Relaxed structures: TiMoSe2Te2

Biaxial strain was applied to TiMoSe2Te2 in the (0001) plane. Positive strain is tensile. Indices refer to the conventional cell of the ordered crystal (P-6m2). The atoms and the rest of the lattice relaxed, so that the only stress is the imposed one.

TiMoSe2Te2 (P-6m2), -1.6% biaxial strain in the (0001) plane, relaxed in PBE+D3(BJ) (VASP):
{"group": "P-6m2", "cell": {"a": 3.354, "c": 13.439}, "sites": [["Mo", "1a", 0, 0, 0], ["Se", "2h", "1/3", "2/3", 0.1228], ["Te", "2g", 0, 0, 0.3556], ["Ti", "1d", "1/3", "2/3", 0.5]]}

TiMoSe2Te2 (P-6m2), -0.8% biaxial strain in the (0001) plane, relaxed in PBE+D3(BJ) (VASP):
{"group": "P-6m2", "cell": {"a": 3.381, "c": 13.362}, "sites": [["Mo", "1a", 0, 0, 0], ["Se", "2h", "1/3", "2/3", 0.1228], ["Te", "2g", 0, 0, 0.3563], ["Ti", "1d", "1/3", "2/3", 0.5]]}

TiMoSe2Te2 (P-6m2), +0.8% biaxial strain in the (0001) plane, relaxed in PBE+D3(BJ) (VASP):
{"group": "P-6m2", "cell": {"a": 3.436, "c": 13.252}, "sites": [["Mo", "1a", 0, 0, 0], ["Se", "2h", "1/3", "2/3", 0.1225], ["Te", "2g", 0, 0, 0.3575], ["Ti", "1d", "1/3", "2/3", 0.5]]}

TiMoSe2Te2 (P-6m2), +1.6% biaxial strain in the (0001) plane, relaxed in PBE+D3(BJ) (VASP):
{"group": "P-6m2", "cell": {"a": 3.463, "c": 13.201}, "sites": [["Mo", "1a", 0, 0, 0], ["Se", "2h", "1/3", "2/3", 0.1224], ["Te", "2g", 0, 0, 0.3579], ["Ti", "1d", "1/3", "2/3", 0.5]]}

TiMoSe2Te2 (P-6m2), +1.6% biaxial strain in the (0001) plane, other dimensions held, relaxed in PBE+D3(BJ) (VASP):
{"group": "P-6m2", "cell": {"a": 3.463, "c": 13.303}, "sites": [["Mo", "1a", 0, 0, 0], ["Se", "2h", "1/3", "2/3", 0.1215], ["Te", "2g", 0, 0, 0.3588], ["Ti", "1d", "1/3", "2/3", 0.5]]}
